DyCo4B4 (P42/nmc)

The starting structure is Materials Project mp-1189595.

Method
VASP relaxed the atoms and the lattice in PBE, with PBE PAW potentials (B, Co, Dy_3), a 520 eV cutoff, Gaussian smearing of 0.1 eV and 5×5×4 k-points along the computed cell's own vectors. The spins are collinear and spin–orbit coupling is left out, so no moment has an orbital part. An atom's moment is the part within a sphere round it, so the atoms' moments needn't add up to the cell's.

Computing times, on virtual CPUs of a shared Intel Xeon server
Method | k-points | Work | Runs | Total CPU time
PBE (VASP) | 5×5×4 | 1 cell of 18 atoms, relaxed | 4 | 30 min
A total includes any relaxation, mostly from another method's geometry, and further runs for band edges, spin states, other properties or references, whose cells and meshes can differ.

The 4f electrons of Dy are frozen in the core, as in Dy³⁺, so no computed moment includes theirs. By Hund's rules the free ion has 10 μB, from spin and orbit together, and a crystal's field can lower that. The PBE formation energy is against the pure elements, each relaxed by the same method, and has no fitted corrections. In a test on known compounds, such values lay typically 0.05 eV per atom from measured enthalpies, and over 0.18 in one case of ten. It doesn't show whether the crystal is stable against other compounds.

Structure
The crystal is tetragonal (P42/nmc). Its 18-atom cell in fractional coordinates:
a, b, c = 5.002, 5.002, 6.972 Å; α, β, γ = 90°, 90°, 90°
B 0.825 0.5 0.1598
B 0.175 0.5 0.1598
B 0 0.325 0.6598
B 0 0.675 0.6598
B 0.675 0 0.3402
B 0.325 0 0.3402
B 0.5 0.175 0.8402
B 0.5 0.825 0.8402
Co 0.254 0.5 0.8643
Co 0.746 0.5 0.8643
Co 0 0.754 0.3643
Co 0 0.246 0.3643
Co 0.246 0 0.6357
Co 0.754 0 0.6357
Co 0.5 0.746 0.1357
Co 0.5 0.254 0.1357
Dy 0 0 0
Dy 0.5 0.5 0.5

Spin moments in μB, without the 4f electrons of Dy, in the same order of atoms:
PBE: 0.00 0.00 0.00 0.00 0.00 0.00 0.00 0.00 0.00 0.00 0.00 0.00 0.00 0.00 0.00 0.00 0.00 0.00

Results
Property | Method and value
Net spin moment of the 18-atom cell, without the 4f electrons of Dy | PBE gives 0.00 μB
Formation energy | PBE gives −0.508 eV/atom
Volume | PBE gives 9.69 Å³ per atom

In PBE the state given has no atom with a moment of 0.1 μB or more, and no gap or one of under 0.1 eV. Its spins started with sizes of 2.5 μB on Co. The crystal was first relaxed from a start with parallel spins, and two other patterns of signs were then tried at that geometry. Both ended with much the same moments as the first. An order that wasn't tried may lie lower. The relaxation kept the symmetry of the atoms and their starting spins. Any distortions of under 0.02 Å were then averaged out.